Relaxed structures: Sr2MgAg3Bi4

One point defect at a time was put into Sr2MgAg3Bi4: Ag vacancy (4-fold site); Mg interstitial. The perfect cell has 30 atoms. Its lattice was held, and the atoms relaxed.

Sr2MgAg3Bi4 (P-4m2), relaxed in r2SCAN:
{"group": "P-4m2", "cell": {"a": 4.851, "c": 12.302}, "sites": [["Ag", "1b", 0.5, 0.5, 0], ["Ag", "2g", 0, 0.5, 0.3632], ["Bi", "1c", 0.5, 0.5, 0.5], ["Bi", "1d", 0, 0, 0.5], ["Bi", "2g", 0, 0.5, 0.1379], ["Mg", "1a", 0, 0, 0], ["Sr", "2g", 0, 0.5, 0.7389]]}

Sr2MgAg3Bi4 (P-4m2), relaxed in PBEsol:
{"group": "P-4m2", "cell": {"a": 4.793, "c": 12.211}, "sites": [["Ag", "1b", 0.5, 0.5, 0], ["Ag", "2g", 0, 0.5, 0.3631], ["Bi", "1c", 0.5, 0.5, 0.5], ["Bi", "1d", 0, 0, 0.5], ["Bi", "2g", 0, 0.5, 0.1386], ["Mg", "1a", 0, 0, 0], ["Sr", "2g", 0, 0.5, 0.7414]]}

A neutral Ag vacancy (4-fold site) in Sr2MgAg3Bi4 (P-4m2), 30-atom cell, relaxed in r2SCAN:
{"group": "C222", "cell": {"a": 6.86, "b": 20.581, "c": 12.302}, "sites": [["Ag", "4g", 0, 0.1574, 0], ["Ag", "4k", 0.25, 0.25, 0.359], ["Ag", "8l", 0.2446, 0.0855, 0.6401], ["Bi", "2c", 0, 0.5, 0.5], ["Bi", "2d", 0, 0, 0.5], ["Bi", "4h", 0, 0.168, 0.5], ["Bi", "4h", 0, 0.3337, 0.5], ["Bi", "4k", 0.25, 0.25, 0.133], ["Bi", "8l", 0.2325, 0.4227, 0.8645], ["Mg", "2a", 0, 0, 0], ["Mg", "4g", 0, 0.3358, 0], ["Sr", "4k", 0.25, 0.25, 0.749], ["Sr", "8l", 0.2425, 0.084, 0.2551]]}

A neutral Ag vacancy (4-fold site) in Sr2MgAg3Bi4 (P-4m2), 30-atom cell, relaxed in PBEsol:
{"group": "C222", "cell": {"a": 6.778, "b": 20.335, "c": 12.211}, "sites": [["Ag", "4g", 0, 0.1569, 0], ["Ag", "4k", 0.25, 0.25, 0.3593], ["Ag", "8l", 0.2457, 0.0853, 0.6405], ["Bi", "2c", 0, 0.5, 0.5], ["Bi", "2d", 0, 0, 0.5], ["Bi", "4h", 0, 0.1677, 0.5], ["Bi", "4h", 0, 0.3337, 0.5], ["Bi", "4k", 0.25, 0.25, 0.1335], ["Bi", "8l", 0.2281, 0.424, 0.8645], ["Mg", "2a", 0, 0, 0], ["Mg", "4g", 0, 0.3354, 0], ["Sr", "4k", 0.25, 0.25, 0.7502], ["Sr", "8l", 0.2399, 0.0846, 0.2546]]}

A neutral Mg interstitial in Sr2MgAg3Bi4 (P-4m2), 30-atom cell, relaxed in r2SCAN:
31
Lattice="4.851 4.851 0 -4.851 9.702 0 0 0 12.3025" pbc="T T T"
Mg 0.05 5.04 0.049
Mg -0.05 9.513 0.049
Ag 2.426 2.426 0.104
Ag 1.96 7.243 0.272
Ag -1.96 7.31 0.272
Bi 2.49 4.823 1.747
Bi -2.426 4.851 1.681
Bi -2.49 9.73 1.747
Sr -0.015 2.462 3.171
Sr 0.015 12.091 3.171
Sr 0 7.277 3.31
Ag -2.426 4.851 4.425
Ag 2.553 4.848 4.506
Ag -2.553 9.705 4.506
Bi 0.058 4.834 6.05
Bi -2.543 7.218 6.067
Bi 2.543 7.335 6.067
Bi -0.058 9.719 6.05
Bi 2.426 2.426 6.184
Bi 0 0 6.295
Ag 0 7.277 7.568
Ag 0.174 2.599 7.981
Ag -0.174 11.954 7.981
Sr 2.435 5.49 8.842
Sr -2.435 9.063 8.842
Sr -2.426 4.851 8.88
Mg 2.426 2.426 9.631
Bi 0 7.277 10.4
Bi -0.263 2.552 10.799
Bi 0.263 12.001 10.799
Mg 0 0 12.282

A neutral Mg interstitial in Sr2MgAg3Bi4 (P-4m2), 30-atom cell, relaxed in PBEsol:
31
Lattice="4.793 4.793 0 -4.793 9.5859 0 0 0 12.2105" pbc="T T T"
Ag 2.396 2.396 0.078
Mg 0.067 4.999 0.07
Mg -0.067 9.38 0.07
Ag -2.015 7.226 0.216
Ag 2.015 7.153 0.216
Bi -2.396 4.793 1.668
Bi 2.47 4.765 1.745
Bi -2.47 9.614 1.745
Sr -0.005 2.435 3.108
Sr 0.005 11.944 3.108
Sr 0 7.189 3.233
Ag -2.396 4.793 4.39
Ag 2.544 4.793 4.478
Ag -2.544 9.586 4.478
Bi 0.061 4.787 5.998
Bi -2.504 7.132 6.034
Bi 2.504 7.246 6.034
Bi -0.061 9.592 5.998
Bi 2.396 2.396 6.133
Bi 0 0 6.287
Ag 0 7.189 7.543
Ag 0.126 2.58 7.912
Ag -0.126 11.799 7.912
Sr 2.402 5.425 8.843
Sr -2.402 8.954 8.843
Sr -2.396 4.793 8.866
Mg 2.396 2.396 9.515
Bi 0 7.189 10.336
Bi -0.274 2.552 10.721
Bi 0.274 11.826 10.721
Mg 0 0 12.159
